Relaxed structures: TiFeTe

In TiFeTe, every Fe atom was replaced by Ru or Os. Each began in the structure of TiFeTe, and the atoms and the lattice relaxed within its symmetry.

TiFeTe (F-43m), relaxed in PBEsol (Quantum ESPRESSO):
{"group": "F-43m", "cell": {"a": 5.824}, "sites": [["Fe", "4a", 0, 0, 0], ["Te", "4d", 0.25, 0.25, 0.75], ["Ti", "4c", 0.25, 0.25, 0.25]]}

TiFeTe (F-43m), relaxed in N12 (VASP):
{"group": "F-43m", "cell": {"a": 5.768}, "sites": [["Fe", "4a", 0, 0, 0], ["Te", "4d", 0.25, 0.25, 0.75], ["Ti", "4c", 0.25, 0.25, 0.25]]}

TiFeTe (F-43m), relaxed in LDA (ABINIT):
{"group": "F-43m", "cell": {"a": 5.763}, "sites": [["Fe", "4a", 0, 0, 0], ["Te", "4d", 0.25, 0.25, 0.75], ["Ti", "4c", 0.25, 0.25, 0.25]]}

TiFeTe (F-43m), relaxed in WC (SIESTA):
{"group": "F-43m", "cell": {"a": 5.846}, "sites": [["Fe", "4a", 0, 0, 0], ["Te", "4d", 0.25, 0.25, 0.75], ["Ti", "4c", 0.25, 0.25, 0.25]]}

TiRuTe (F-43m), relaxed in PBEsol (Quantum ESPRESSO):
{"group": "F-43m", "cell": {"a": 6.078}, "sites": [["Ru", "4a", 0, 0, 0], ["Te", "4d", 0.25, 0.25, 0.75], ["Ti", "4c", 0.25, 0.25, 0.25]]}

TiRuTe (F-43m), relaxed in N12 (VASP):
{"group": "F-43m", "cell": {"a": 6.032}, "sites": [["Ru", "4a", 0, 0, 0], ["Te", "4d", 0.25, 0.25, 0.75], ["Ti", "4c", 0.25, 0.25, 0.25]]}

TiRuTe (F-43m), relaxed in LDA (ABINIT):
{"group": "F-43m", "cell": {"a": 6.027}, "sites": [["Ru", "4a", 0, 0, 0], ["Te", "4d", 0.25, 0.25, 0.75], ["Ti", "4c", 0.25, 0.25, 0.25]]}

TiRuTe (F-43m), relaxed in HSE06 (VASP):
{"group": "F-43m", "cell": {"a": 6.059}, "sites": [["Ru", "4a", 0, 0, 0], ["Te", "4d", 0.25, 0.25, 0.75], ["Ti", "4c", 0.25, 0.25, 0.25]]}

TiRuTe (F-43m), relaxed in WC (SIESTA):
{"group": "F-43m", "cell": {"a": 6.118}, "sites": [["Ru", "4a", 0, 0, 0], ["Te", "4d", 0.25, 0.25, 0.75], ["Ti", "4c", 0.25, 0.25, 0.25]]}

TiOsTe (F-43m), relaxed in PBEsol (Quantum ESPRESSO):
{"group": "F-43m", "cell": {"a": 6.117}, "sites": [["Os", "4a", 0, 0, 0], ["Te", "4d", 0.25, 0.25, 0.75], ["Ti", "4c", 0.25, 0.25, 0.25]]}

TiOsTe (F-43m), relaxed in N12 (VASP):
{"group": "F-43m", "cell": {"a": 6.061}, "sites": [["Os", "4a", 0, 0, 0], ["Te", "4d", 0.25, 0.25, 0.75], ["Ti", "4c", 0.25, 0.25, 0.25]]}

TiOsTe (F-43m), relaxed in LDA (ABINIT):
{"group": "F-43m", "cell": {"a": 6.068}, "sites": [["Os", "4a", 0, 0, 0], ["Te", "4d", 0.25, 0.25, 0.75], ["Ti", "4c", 0.25, 0.25, 0.25]]}

TiOsTe (F-43m), relaxed in HSE06 (VASP):
{"group": "F-43m", "cell": {"a": 6.1}, "sites": [["Os", "4a", 0, 0, 0], ["Te", "4d", 0.25, 0.25, 0.75], ["Ti", "4c", 0.25, 0.25, 0.25]]}

TiOsTe (F-43m), relaxed in WC (SIESTA):
{"group": "F-43m", "cell": {"a": 6.153}, "sites": [["Os", "4a", 0, 0, 0], ["Te", "4d", 0.25, 0.25, 0.75], ["Ti", "4c", 0.25, 0.25, 0.25]]}

TiOsTe (F-43m), held on the lattice of TiFeTe, relaxed in r2SCAN (VASP):
{"group": "F-43m", "cell": {"a": 5.845}, "sites": [["Os", "4a", 0, 0, 0], ["Te", "4d", 0.25, 0.25, 0.75], ["Ti", "4c", 0.25, 0.25, 0.25]]}

TiOsTe (F-43m), held on the lattice of TiFeTe, relaxed in PBEsol (Quantum ESPRESSO):
{"group": "F-43m", "cell": {"a": 5.824}, "sites": [["Os", "4a", 0, 0, 0], ["Te", "4d", 0.25, 0.25, 0.75], ["Ti", "4c", 0.25, 0.25, 0.25]]}

TiOsTe (F-43m), held on the lattice of TiFeTe, relaxed in N12 (VASP):
{"group": "F-43m", "cell": {"a": 5.768}, "sites": [["Os", "4a", 0, 0, 0], ["Te", "4d", 0.25, 0.25, 0.75], ["Ti", "4c", 0.25, 0.25, 0.25]]}

TiOsTe (F-43m), held on the lattice of TiFeTe, relaxed in LDA (ABINIT):
{"group": "F-43m", "cell": {"a": 5.763}, "sites": [["Os", "4a", 0, 0, 0], ["Te", "4d", 0.25, 0.25, 0.75], ["Ti", "4c", 0.25, 0.25, 0.25]]}

TiOsTe (F-43m), held on the lattice of TiFeTe, relaxed in HSE06 (VASP):
{"group": "F-43m", "cell": {"a": 5.791}, "sites": [["Os", "4a", 0, 0, 0], ["Te", "4d", 0.25, 0.25, 0.75], ["Ti", "4c", 0.25, 0.25, 0.25]]}

TiOsTe (F-43m), held on the lattice of TiFeTe, relaxed in WC (SIESTA):
{"group": "F-43m", "cell": {"a": 5.846}, "sites": [["Os", "4a", 0, 0, 0], ["Te", "4d", 0.25, 0.25, 0.75], ["Ti", "4c", 0.25, 0.25, 0.25]]}
